Hexagonal PrFe3Ge2 from first principles

The starting structure is that of NdRh3Si2 (Imma), with Nd replaced by Pr, Rh replaced by Fe, and Si replaced by Ge.

VASP relaxed the atoms and the lattice in PBE, with PBE PAW potentials (Fe_pv, Ge_d, Pr_3), a 520 eV cutoff, Gaussian smearing of 0.1 eV and 5×4×3 k-points along the computed cell's own vectors. The spins are collinear and spin–orbit coupling is left out, so no moment has an orbital part. An atom's moment is the part within a sphere round it, so the atoms' moments needn't add up to the cell's. In a test, such moments on V to Ni lay typically 0.2 to 0.4 μB from measured ordered moments. In a test, a search of spin orders like the one below ended with antiparallel spins for three in four known antiferromagnets, and with parallel ones for seven in eight ferromagnets.

Computing times, on virtual CPUs of a shared server
Method | k-points | Work | Runs | Total CPU time
PBE (VASP) | 5×4×3 | 1 cell of 24 atoms, relaxed | 10 | 11 h
A total includes any relaxation, mostly from another method's geometry, and further runs for band edges, spin states, other properties or references, whose cells and meshes can differ.

The 4f electrons of Pr are frozen in the core, as in Pr³⁺, so no computed moment includes theirs. By Hund's rules the free ion has 3.2 μB, from spin and orbit together, and a crystal's field can lower that. The PBE formation energy is against the pure elements, each relaxed by the same method, and has no fitted corrections. In a test on known compounds, such values lay typically 0.05 eV per atom from measured enthalpies, and over 0.18 in one case of ten. It doesn't show whether the crystal is stable against other compounds.

The crystal is hexagonal (P6/mmm). Its 24-atom cell in fractional coordinates:
a, b, c = 5.35, 7.742, 9.266 Å; α, β, γ = 90°, 90°, 90°
Fe 0.5 0.25 0
Fe 0 0.75 0
Fe 0 0.25 0.5
Fe 0 0.25 0
Fe 0.75 0.25 0.75
Fe 0.75 0.75 0.75
Fe 0 0.75 0.5
Fe 0.5 0.25 0.5
Fe 0.5 0.75 0
Fe 0.5 0.75 0.5
Fe 0.25 0.75 0.25
Fe 0.25 0.25 0.25
Ge 0.75 0.5 0.9167
Ge 0.75 0 0.5833
Ge 0.75 0 0.9167
Ge 0.75 0.5 0.5833
Ge 0.25 0 0.4167
Ge 0.25 0.5 0.0833
Ge 0.25 0.5 0.4167
Ge 0.25 0 0.0833
Pr 0.25 0.5 0.75
Pr 0.25 0 0.75
Pr 0.75 0 0.25
Pr 0.75 0.5 0.25

Spin moments in μB, without the 4f electrons of Pr, in the same order of atoms:
PBE: 1.96 −1.96 1.96 1.96 1.96 −1.96 −1.96 1.96 −1.96 −1.96 −1.96 1.96 0.00 0.00 0.00 0.00 0.00 0.00 0.00 0.00 0.00 0.00 0.00 0.00

Net spin moment of the 24-atom cell, without the 4f electrons of Pr: PBE gives 0.00 μB
Formation energy: PBE gives −0.285 eV/atom
Volume: PBE gives 15.99 Å³ per atom

In PBE the state given has antiparallel spins that cancel, and no gap or one of under 0.1 eV. Its spins started with sizes of 3 μB on Fe. The cell was doubled to hold this order. The crystal was first relaxed from a start with parallel spins, and two other patterns of signs were then tried at that geometry. The lower lay 43 meV per atom of Fe below the first state, so it was relaxed in its turn and is the one given. The first had parallel spins, with a net moment of 17.52 μB for this cell. An order that wasn't tried may lie lower. The relaxation kept the symmetry of the atoms and their starting spins. Any distortions of under 0.02 Å were then averaged out. The crystal started in the space group Imma and ended in P6/mmm. That change may belong to this one state at 0 K, and need not be seen in a sample.